Relaxed structures: Ti8Nb

Films of Ti8Nb with (110) faces were cut to different thicknesses. Each has the bulk's composition, and bare surfaces. Indices refer to the conventional cell of the ordered crystal (I4/mmm). On the cubic axes of the simpler crystal in which Ti and Nb aren't told apart, (110) is of the type {100}. The in-plane lattice was held at the bulk's, and all atoms relaxed.

Ti8Nb (I4/mmm), relaxed in PBEsol:
{"group": "I4/mmm", "cell": {"a": 8.67, "c": 4.019}, "sites": [["Nb", "2a", 0, 0, 0], ["Ti", "8h", 0.1686, 0.1686, 0.5], ["Ti", "8i", 0, 0.3359, 0]]}

The (110) surface of Ti8Nb (I4/mmm), 6.1 Å film, relaxed in r2SCAN:
9
Lattice="6.5282 -0.0055 0 -1.2691 3.8733 0 0 0 17.1355" pbc="T T F"
Ti 0 0 6.674
Ti 3.918 1.284 6.656
Ti 1.341 2.584 6.656
Ti 2.019 0.661 8.568
Nb -0.635 1.937 8.568
Ti 3.24 3.206 8.568
Ti 0 0 10.461
Ti 3.918 1.284 10.479
Ti 1.341 2.584 10.479

The (110) surface of Ti8Nb (I4/mmm), 6.1 Å film, relaxed in PBEsol:
9
Lattice="6.4515 -0.0004 0 -1.2512 3.8186 0 0 0 17.1355" pbc="T T F"
Ti 0 0 6.684
Ti 3.876 1.27 6.664
Ti 1.324 2.548 6.664
Ti 1.993 0.653 8.568
Nb -0.626 1.909 8.568
Ti 3.208 3.165 8.568
Ti 0 0 10.451
Ti 3.876 1.27 10.472
Ti 1.324 2.548 10.472

The (110) surface of Ti8Nb (I4/mmm), 12.3 Å film, relaxed in r2SCAN:
18
Lattice="6.5282 -0.0055 0 -1.2691 3.8733 0 0 0 23.2666" pbc="T T F"
Ti 0 0 6.589
Ti 3.925 1.286 6.588
Ti 1.334 2.582 6.588
Ti 2.016 0.661 8.489
Nb -0.635 1.937 8.496
Ti 3.243 3.207 8.489
Ti 0 0 10.587
Ti 3.913 1.282 10.591
Ti 1.346 2.586 10.591
Ti 1.98 0.649 12.675
Ti -0.635 1.937 12.68
Ti 3.279 3.219 12.675
Nb 0 0 14.771
Ti 3.877 1.271 14.778
Ti 1.382 2.597 14.778
Ti 1.968 0.645 16.679
Ti -0.635 1.937 16.677
Ti 3.291 3.223 16.679

The (110) surface of Ti8Nb (I4/mmm), 12.3 Å film, relaxed in PBEsol:
18
Lattice="6.4515 -0.0004 0 -1.2512 3.8186 0 0 0 23.2666" pbc="T T F"
Ti 0 0 6.63
Ti 3.88 1.271 6.629
Ti 1.32 2.547 6.629
Ti 1.987 0.651 8.522
Nb -0.626 1.909 8.531
Ti 3.213 3.167 8.522
Ti 0 0 10.604
Ti 3.873 1.269 10.61
Ti 1.327 2.549 10.61
Ti 1.953 0.64 12.656
Ti -0.626 1.909 12.662
Ti 3.247 3.178 12.656
Nb 0 0 14.736
Ti 3.839 1.258 14.745
Ti 1.361 2.56 14.745
Ti 1.946 0.638 16.637
Ti -0.626 1.909 16.637
Ti 3.254 3.181 16.637

The (110) surface of Ti8Nb (I4/mmm), 18.4 Å film, relaxed in r2SCAN:
27
Lattice="6.5282 -0.0055 0 -1.2691 3.8733 0 0 0 29.3978" pbc="T T F"
Ti 3.928 1.287 6.549
Ti 1.331 2.581 6.549
Ti 0 0 6.554
Ti 2.015 0.66 8.446
Ti 3.244 3.208 8.446
Nb -0.635 1.937 8.462
Ti 0 0 10.568
Ti 3.919 1.284 10.573
Ti 1.34 2.584 10.573
Ti 1.979 0.648 12.632
Ti -0.635 1.937 12.615
Ti 3.28 3.219 12.632
Nb 0 0 14.699
Ti 3.899 1.278 14.699
Ti 1.36 2.59 14.699
Ti 1.979 0.648 16.766
Ti -0.635 1.937 16.783
Ti 3.28 3.219 16.766
Ti 0 0 18.83
Ti 3.919 1.284 18.825
Ti 1.34 2.584 18.825
Nb -0.635 1.937 20.936
Ti 2.015 0.66 20.952
Ti 3.244 3.208 20.952
Ti 0 0 22.843
Ti 3.928 1.287 22.849
Ti 1.331 2.581 22.849

The (110) surface of Ti8Nb (I4/mmm), 18.4 Å film, relaxed in PBEsol:
27
Lattice="6.4515 -0.0004 0 -1.2512 3.8186 0 0 0 29.3978" pbc="T T F"
Ti 0 0 6.626
Ti 3.881 1.272 6.627
Ti 1.319 2.547 6.627
Ti 1.984 0.65 8.516
Nb -0.626 1.909 8.532
Ti 3.216 3.168 8.516
Ti 0 0 10.618
Ti 3.876 1.27 10.625
Ti 1.324 2.548 10.625
Ti -0.626 1.909 12.64
Ti 1.957 0.641 12.651
Ti 3.244 3.177 12.651
Nb 0 0 14.699
Ti 3.858 1.264 14.699
Ti 1.342 2.554 14.699
Ti 1.957 0.641 16.746
Ti 3.244 3.177 16.746
Ti -0.626 1.909 16.758
Ti 0 0 18.78
Ti 3.876 1.27 18.773
Ti 1.324 2.548 18.773
Ti 1.984 0.65 20.882
Nb -0.626 1.909 20.866
Ti 3.216 3.168 20.882
Ti 0 0 22.772
Ti 3.881 1.272 22.771
Ti 1.319 2.547 22.771
